Monoclinic Nb10CoIr from first principles

This crystal was derived from V5Ir (Cmmm) by replacing V by Nb, then replacing 50% of the Ir by Co in an ordered pattern.

How was it computed?
r2SCAN: meta-GGA DFT (our DFT code), gave the structure
HSE06: hybrid DFT (our DFT code), relaxed for itself
PBEsol: plane-wave DFT (our DFT code), relaxed for itself

Computing times, on virtual CPUs of a shared AMD EPYC server
Method | k-points | One run
r2SCAN (our DFT code) | 6×6×5 | 97 s on 1 CPU
PBEsol (our DFT code) | 6×6×5 | 62 s on 1 CPU
rMS-RPBEl (VASP) | 6×6×5 | not given
r2SCAN (our DFT code, second run) | 6×6×5 | 73 s on 1 CPU
HSE06 (our DFT code) | 6×6×5 | 84 s on 8 CPUs
HSE12s (our DFT code) | 6×6×5 | 2.4 min on 8 CPUs
One run is the wall time to compute the 12-atom cell from scratch, at fixed geometry with those k-points, plus any analysis of its bands, orbitals and charges, which differs between methods.

The properties listed below are for a state with no moment on Co. HSE06 tends to make a metal's bands too wide and its moments too large, so a GGA is often nearer to measurement. The density of states is a broadened average over interpolated bands, and can be 20% or more from the value at the Fermi level itself.

Where are the atoms?
{"space_group": "C2/m (No. 12)", "abc_angstrom": [9.14, 6.53, 7.189], "angles": [90, 108.48, 90], "sites": [["Nb", "4e", 0.25, 0.25, 0], ["Nb", "8j", 0.0811, 0.2482, 0.3246], ["Nb", "4i", 0.1677, 0, 0.6722], ["Nb", "4i", 0.3313, 0, 0.3273], ["Co", "2a", 0, 0, 0], ["Ir", "2b", 0, 0.5, 0]]}

What does the calculation predict?
Property | Method and value
Formation energy (eV/atom) | r2SCAN gives −0.121, HSE06 gives −0.098, PBEsol gives −0.130
Volume per atom (Å³) | r2SCAN gives 16.95, HSE06 gives 16.75, PBEsol gives 16.54
Bulk modulus (GPa) | PBEsol gives 204
Density of states within 0.4 eV of E_F (states/eV per atom) | r2SCAN gives 0.87, HSE06 gives 0.67, PBEsol gives 0.89
Shear modulus (GPa) | PBEsol gives 66
Debye temperature from elasticity (K) | PBEsol gives 340

It has no band gap in r2SCAN, and the states at the Fermi level are mainly Nb d. It has none in HSE06 or HSE12s either.

What is known of its stability?
At 0 K, r2SCAN finds it unstable, with imaginary vibration at the zone centre (down to 49i cm⁻¹).